Crystal record: PtAgCu2Al6 (P3m1)

This crystal was derived from NiAgCu2Al6 (P3m1; itself made from Cu2Al3 by substitution) by replacing Ni by Pt.

The geometry is from r2SCAN (our DFT code, 500 eV cutoff) under symmetry constraints. Values from PBEsol (our DFT code), the machine-learned potential PET-OMat-S and TM (VASP) follow a separate relaxation.

Computing times, on virtual CPUs of a shared AMD EPYC server
Method | k-points | One run
r2SCAN (our DFT code) | 9×9×3 | 59 s on 1 CPU
PBEsol (our DFT code) | 9×9×3 | 37 s on 1 CPU
r2SCAN+rVV10 (our DFT code) | 9×9×3 | 46 s on 1 CPU
TM (VASP) | 9×9×3 | not given
HSE06 (our DFT code) | 9×9×3 | 70 s on 6 CPUs
HSE03+SOC (our DFT code) | 9×9×3 | 3.6 min on 16 CPUs
PET-OMat-S | n/a | under 1 s on 1 CPU
One run is the wall time to compute the 10-atom cell from scratch, at fixed geometry with those k-points, plus any analysis of its bands, orbitals and charges, which differs between methods.

r2SCAN: This metal's shear constants change too much with the k-mesh or smearing to give. TM is Tao and Mo's meta-GGA, which comes from an expansion of the density matrix. The density of states is a broadened average over interpolated bands, and can be 20% or more from the value at the Fermi level itself.

data_PtAgCu2Al6
_symmetry_space_group_name_H-M 'P3m1'
_symmetry_Int_Tables_number 156
_cell_length_a 4.219
_cell_length_b 4.219
_cell_length_c 10.205
_cell_angle_alpha 90
_cell_angle_beta 90
_cell_angle_gamma 120
loop_
_atom_site_label
_atom_site_fract_x
_atom_site_fract_y
_atom_site_fract_z
Al1 0.6667 0.3333 0.9685
Al2 0 0 0.1876
Al3 0.3333 0.6667 0.3354
Al4 0.6667 0.3333 0.5061
Al5 0 0 0.6734
Al6 0.3333 0.6667 0.8175
Pt1 0 0 0.9177
Cu1 0 0 0.4275
Cu2 0.3333 0.6667 0.5781
Ag1 0.3333 0.6667 0.0882

Property | r2SCAN | PBEsol | PET-OMat-S | TM
Formation energy (eV/atom) | −0.362 | −0.340 | −0.342 | −0.256
Volume per atom (Å³) | 15.73 | 15.64 | 16.08 | 15.52
Bulk modulus (GPa) | 122 | 120 | 108 | n/a
Density of states at E_F (states/eV per atom) | 0.27 | 0.30 | n/a | 0.29
Highest phonon at Γ (cm⁻¹) | n/a | 363 | 346 | n/a

It has no band gap in r2SCAN. It has none in HSE06 or HSE03+SOC either.

At 0 K, PBEsol finds no imaginary vibration at the zone centre.